Relaxed structures: Cu2ZnSiS4

Biaxial strain was applied to Cu2ZnSiS4 in the (001) plane. Positive strain is tensile. The atoms and the rest of the lattice relaxed, so that the only stress is the imposed one.

Cu2ZnSiS4 (Pmn21), -1.5% biaxial strain in the (001) plane, relaxed in r2SCAN:
{"group": "Pmn2_1", "cell": {"a": 7.202, "b": 6.314, "c": 6.17}, "sites": [["Cu", "4b", 0.2488, 0.8281, 0.9936], ["S", "2a", 0, 0.3191, 0.6605], ["S", "2a", 0, 0.6467, 0.1254], ["S", "4b", 0.2384, 0.1652, 0.1278], ["Si", "2a", 0, 0.3301, 0.0075], ["Zn", "2a", 0, 0.6509, 0.5039]]}

Cu2ZnSiS4 (Pmn21), -1.5% biaxial strain in the (001) plane, relaxed in PBEsol:
{"group": "Pmn2_1", "cell": {"a": 7.164, "b": 6.257, "c": 6.133}, "sites": [["Cu", "4b", 0.2488, 0.8276, 0.9937], ["S", "2a", 0, 0.3174, 0.6575], ["S", "2a", 0, 0.6506, 0.1254], ["S", "4b", 0.2398, 0.1632, 0.1295], ["Si", "2a", 0, 0.3302, 0.0075], ["Zn", "2a", 0, 0.6511, 0.5036]]}

Cu2ZnSiS4 (Pmn21), -0.75% biaxial strain in the (001) plane, relaxed in r2SCAN:
{"group": "Pmn2_1", "cell": {"a": 7.257, "b": 6.362, "c": 6.142}, "sites": [["Cu", "4b", 0.2483, 0.8281, 0.9954], ["S", "2a", 0, 0.3193, 0.6585], ["S", "2a", 0, 0.6456, 0.1244], ["S", "4b", 0.2377, 0.1655, 0.1269], ["Si", "2a", 0, 0.3299, 0.0075], ["Zn", "2a", 0, 0.6514, 0.5053]]}

Cu2ZnSiS4 (Pmn21), -0.75% biaxial strain in the (001) plane, relaxed in PBEsol:
{"group": "Pmn2_1", "cell": {"a": 7.219, "b": 6.304, "c": 6.103}, "sites": [["Cu", "4b", 0.2483, 0.8276, 0.9956], ["S", "2a", 0, 0.3177, 0.6553], ["S", "2a", 0, 0.6496, 0.1242], ["S", "4b", 0.2392, 0.1634, 0.1285], ["Si", "2a", 0, 0.3299, 0.0075], ["Zn", "2a", 0, 0.6518, 0.505]]}

Cu2ZnSiS4 (Pmn21), +0.75% biaxial strain in the (001) plane, relaxed in r2SCAN:
{"group": "Pmn2_1", "cell": {"a": 7.367, "b": 6.458, "c": 6.09}, "sites": [["Cu", "4b", 0.2476, 0.828, 0.9988], ["S", "2a", 0, 0.3199, 0.655], ["S", "2a", 0, 0.6435, 0.1224], ["S", "4b", 0.2365, 0.1662, 0.125], ["Si", "2a", 0, 0.3294, 0.0076], ["Zn", "2a", 0, 0.6521, 0.5077]]}

Cu2ZnSiS4 (Pmn21), +0.75% biaxial strain in the (001) plane, relaxed in PBEsol:
{"group": "Pmn2_1", "cell": {"a": 7.328, "b": 6.4, "c": 6.046}, "sites": [["Cu", "4b", 0.2477, 0.8274, 0.999], ["S", "2a", 0, 0.3182, 0.6516], ["S", "2a", 0, 0.6476, 0.122], ["S", "4b", 0.238, 0.1638, 0.1266], ["Si", "2a", 0, 0.3294, 0.0078], ["Zn", "2a", 0, 0.6527, 0.5076]]}

Cu2ZnSiS4 (Pmn21), +1.5% biaxial strain in the (001) plane, relaxed in r2SCAN:
{"group": "Pmn2_1", "cell": {"a": 7.422, "b": 6.506, "c": 6.065}, "sites": [["Cu", "4b", 0.2474, 0.8279, 0.0002], ["S", "2a", 0, 0.3201, 0.6535], ["S", "2a", 0, 0.6425, 0.1214], ["S", "4b", 0.2359, 0.1666, 0.1241], ["Si", "2a", 0, 0.3293, 0.0079], ["Zn", "2a", 0, 0.6522, 0.5088]]}

Cu2ZnSiS4 (Pmn21), +1.5% biaxial strain in the (001) plane, relaxed in PBEsol:
{"group": "Pmn2_1", "cell": {"a": 7.382, "b": 6.447, "c": 6.02}, "sites": [["Cu", "4b", 0.2475, 0.8273, 0.0006], ["S", "2a", 0, 0.3185, 0.65], ["S", "2a", 0, 0.6468, 0.1209], ["S", "4b", 0.2374, 0.1641, 0.1256], ["Si", "2a", 0, 0.3292, 0.0081], ["Zn", "2a", 0, 0.6529, 0.5088]]}

Cu2ZnSiS4 (Pmn21), +1.5% biaxial strain in the (001) plane, other dimensions held, relaxed in r2SCAN:
{"group": "Pmn2_1", "cell": {"a": 7.422, "b": 6.506, "c": 6.116}, "sites": [["Cu", "4b", 0.2478, 0.8279, 0.9992], ["S", "2a", 0, 0.3201, 0.6552], ["S", "2a", 0, 0.6426, 0.1219], ["S", "4b", 0.2359, 0.1668, 0.1245], ["Si", "2a", 0, 0.3294, 0.0077], ["Zn", "2a", 0, 0.6517, 0.5079]]}

Cu2ZnSiS4 (Pmn21), +1.5% biaxial strain in the (001) plane, other dimensions held, relaxed in PBEsol:
{"group": "Pmn2_1", "cell": {"a": 7.382, "b": 6.447, "c": 6.074}, "sites": [["Cu", "4b", 0.2478, 0.8274, 0.9996], ["S", "2a", 0, 0.3183, 0.6517], ["S", "2a", 0, 0.6469, 0.1214], ["S", "4b", 0.2374, 0.1644, 0.1263], ["Si", "2a", 0, 0.3294, 0.0078], ["Zn", "2a", 0, 0.6523, 0.5077]]}
